Crystal record: TiCr2Mn (F-43m)

The starting structure is a calculated one from the Open Quantum Materials Database.

Method
Structure relaxed by r2SCAN in our DFT code. Relaxed separately: the hybrid HSE06 (our DFT code) and PBEsol (our DFT code).

Computing times, on virtual CPUs of a shared AMD EPYC server
Method | k-points | One run
r2SCAN (our DFT code) | 11×11×11 | 29 s on 1 CPU
r2SCAN (VASP) | 11×11×11 | not given
PBEsol (our DFT code) | 11×11×11 | 28 s on 1 CPU
LAK (VASP) | 11×11×11 | not given
HSE06 (our DFT code) | 9×9×9 | 47 s on 4 CPUs
HISS (our DFT code) | 9×9×9 | 56 s on 4 CPUs
RPA@r2SCAN (VASP) | n/a | not given
One run is the wall time to compute the 4-atom cell from scratch, at fixed geometry with those k-points, plus any analysis of its bands, orbitals and charges, which differs between methods. The RPA's time for a cell covers about twenty starts of its program, on the primitive cell and several k-meshes, which count as one run.

The properties listed below are for a state with no moment on Cr or Mn. The formation energy's elemental references include antiferromagnetic fcc Mn. HSE06 tends to make a metal's bands too wide and its moments too large, so a GGA is often nearer to measurement. The density of states is a broadened average over interpolated bands, and can be 20% or more from the value at the Fermi level itself. A review of the runs doubts the formation energy from r2SCAN (our DFT code) and LAK (VASP), as a missing or small moment may come from starting with too little spin, or none.

Structure
The crystal is cubic (F-43m). Its primitive cell in extended XYZ format, in Å:
4
Lattice="0 2.8878 2.8878 2.8878 0 2.8878 2.8878 2.8878 0" pbc="T T T"
Ti 0 0 0
Cr 2.888 2.888 2.888
Cr 4.332 4.332 4.332
Mn 1.444 1.444 1.444

Stability
At 0 K, r2SCAN finds no imaginary vibration at the zone centre, though the hybrid HISS in our DFT code finds it unstable, with imaginary vibration at the zone centre (down to 85i cm⁻¹). In r2SCAN it is unstable against its elements. The RPA's numerical error is about 5 meV per atom in a crystal with a clear gap and 15 in one without, or at times three times that, so it doesn't resolve smaller differences. Its formation energies count from magnetic elements whose own energies can be 0.1 to 0.2 eV per atom off. In RPA@r2SCAN (VASP), at the r2SCAN geometry, this crystal's formation energy from the elements is −0.061 eV/atom.

Properties
Property | r2SCAN | HSE06 | PBEsol
Formation energy (eV/atom) | 0.162 | n/a | −0.099
Volume per atom (Å³) | 12.04 | 11.85 | 11.82
Bulk modulus (GPa) | n/a | 241 | 237
Density of states at E_F (states/eV per atom) | 0.69 | 0.68 | 0.66
Shear modulus (GPa) | n/a | n/a | 94
Debye temperature from elasticity (K) | n/a | n/a | 526

It has no band gap in r2SCAN, and the states at the Fermi level are mainly Cr d and Mn d. It has none in HSE06 or HISS either. LAK in the program VASP disagrees on the formation energy, giving 0.473 eV/atom. The machine-learned potential MACE-MPA-0 disagrees on the shear modulus, giving 58 GPa.